Crystal record: MnFePtNi (P4mm)

The starting structure is that of NiFe (P4/mmm), with 1/2 of the Ni replaced by Pt and 1/2 of the Fe replaced by Mn in one ordered arrangement.

Structure relaxed by PBEsol in a DFT program. Also run on that structure: r2SCAN. Relaxed separately: the machine-learned potential MACE-MPA-0.

Computing times, on virtual CPUs of a shared Intel Xeon (Granite Rapids) server
Method | k-points | One run
PBEsol | 13×13×5 | 68 s on 2 CPUs
r2SCAN | 13×13×5 | 3.1 min on 1 CPU
MACE-MPA-0 | n/a | under 1 s on 1 CPU
One run is the wall time to compute the 4-atom cell from scratch, at fixed geometry with those k-points, plus any analysis of its bands, orbitals and charges, which differs between methods.

The density of states is a broadened average over interpolated bands, and can be 20% or more from the value at the Fermi level itself. The formation energy's elemental references include antiferromagnetic fcc Mn. The Fermi velocity is from interpolated bands, which at times puts it 10 to 20% too low. Bulk MnFePtNi was computed with parallel spins. At its relaxed geometry under PBEsol, the lower of two antiparallel starts ends within 15 meV per magnetic atom, so the true order is left open.

The crystal is tetragonal (P4mm). Its primitive cell in POSCAR format:
MnFePtNi
1.0
0 -2.6844 0
-2.6844 0 0
0 0 -6.9879
Mn Fe Ni Pt
1 1 1 1
Direct
0 0 0.481
0 0 0.0184
0.5 0.5 0.2459
0.5 0.5 0.7547

Property | Method and value
Formation energy (eV/atom) | PBEsol gives −0.069, MACE-MPA-0 gives −0.137
Spin moment per atom (μB) | PBEsol gives 1.83, r2SCAN gives 1.96
Volume per atom (Å³) | PBEsol gives 12.59, MACE-MPA-0 gives 13.33
Bulk modulus (GPa) | MACE-MPA-0 gives 178
Density of states at E_F (states/eV per atom) | PBEsol gives 0.76, r2SCAN gives 0.57
Highest phonon at Γ (cm⁻¹) | PBEsol gives 266, MACE-MPA-0 gives 237
Mean Fermi velocity (10⁵ m/s) | PBEsol gives 3.5, r2SCAN gives 4.6

It has no band gap in PBEsol, and the states at the Fermi level are mainly Fe d and Mn d.

At 0 K, PBEsol finds no imaginary vibration at the zone centre.